Magnetic moments of FePt6Zn5B3 (Cmcm)

The starting structure is that of Ir2Zn2B (Cmcm), with the Zn on one of its sites replaced by Fe, and Ir replaced by Pt.

Method
VASP relaxed the atoms and the lattice in PBE, with PBE PAW potentials (B, Fe_pv, Zn, Pt), a 520 eV cutoff, Gaussian smearing of 0.1 eV and 9×3×9 k-points along the computed cell's own vectors. The spins are collinear and spin–orbit coupling is left out, so no moment has an orbital part. An atom's moment is the part within a sphere round it, so the atoms' moments needn't add up to the cell's. In a test, such moments on V to Ni lay typically 0.2 to 0.4 μB from measured ordered moments. In a test, a search of spin orders like the one below ended with antiparallel spins for three in four known antiferromagnets, and with parallel ones for seven in eight ferromagnets.

Computing times, on virtual CPUs of a shared server
Method | k-points | Work | Runs | Total CPU time
PBE (VASP) | 9×3×9 | 1 cell of 30 atoms, relaxed | 6 | 21 h
A total includes any relaxation, mostly from another method's geometry, and further runs for band edges, spin states, other properties or references, whose cells and meshes can differ.

The PBE formation energy is against the pure elements, each relaxed by the same method, and has no fitted corrections. In a test on known compounds, such values lay typically 0.05 eV per atom from measured enthalpies, and over 0.18 in one case of ten. It doesn't show whether the crystal is stable against other compounds.

Results
Property | Method and value
Net spin moment of the 30-atom cell | PBE gives 6.07 μB
Formation energy | PBE gives −0.220 eV/atom
Volume | PBE gives 13.50 Å³ per atom

In PBE the state given has parallel spins, and no gap or one of under 0.1 eV. Its spins started with sizes of 3 μB on Fe. The crystal was first relaxed from a start with parallel spins, and one other pattern of signs was then tried at that geometry. The first state is the one given. The other had antiparallel spins that cancel, and lay 7 meV per atom of Fe above it. So small a difference leaves the true order open. The relaxation kept the symmetry of the atoms and their starting spins. Any distortions of under 0.02 Å were then averaged out.

Structure
The crystal is orthorhombic, Cmcm (No. 63), with a = 2.742 Å, b = 27.873 Å, c = 10.600 Å. These and the sites are of the conventional cell, and the computed one has 30 atoms.

Element | Site | Position | Spin moment in PBE (μB)
B | 8f | 0, 0.1372, 0.0973 | 0.00
B | 4c | 0, 0.0344, 1/4 | 0.00
Fe | 4a | 0, 0, 0 | 2.95
Zn | 8f | 0, 0.0897, 0.6137 | −0.01
Zn | 8f | 0, 0.2378, 0.1171 | 0.00
Zn | 4c | 0, 0.1831, 3/4 | 0.00
Pt | 8f | 0, 0.3272, 0.0375 | 0.00
Pt | 4c | 0, 0.4739, 1/4 | 0.03
Pt | 4c | 0, 0.6671, 1/4 | 0.00
Pt | 8f | 0, 0.5731, 0.1132 | 0.05